Relaxed structures: RbI

In RbI, one Rb atom in 16 was replaced by Cs or Ba. All runs used one cell of 32 atoms, in which the atoms and the lattice relaxed.

Cs substituting for Rb in RbI (Pm-3m), 1 in 16, relaxed in PBEsol (Quantum ESPRESSO):
{"group": "Fm-3m", "cell": {"a": 17.454}, "sites": [["Cs", "4a", 0, 0, 0], ["I", "32f", 0.1247, 0.1247, 0.3753], ["I", "32f", 0.1264, 0.1264, 0.1264], ["Rb", "4b", 0, 0, 0.5], ["Rb", "8c", 0.25, 0.25, 0.25], ["Rb", "24d", 0, 0.25, 0.25], ["Rb", "24e", 0, 0, 0.2506]]}

Ba substituting for Rb in RbI (Pm-3m), 1 in 16, spin-polarized, relaxed in PBEsol (Quantum ESPRESSO):
{"group": "Fm-3m", "cell": {"a": 17.39}, "sites": [["Ba", "4a", 0, 0, 0], ["I", "32f", 0.1208, 0.1208, 0.1208], ["I", "32f", 0.126, 0.126, 0.374], ["Rb", "4b", 0, 0, 0.5], ["Rb", "8c", 0.25, 0.25, 0.25], ["Rb", "24d", 0, 0.25, 0.25], ["Rb", "24e", 0, 0, 0.2529]]}
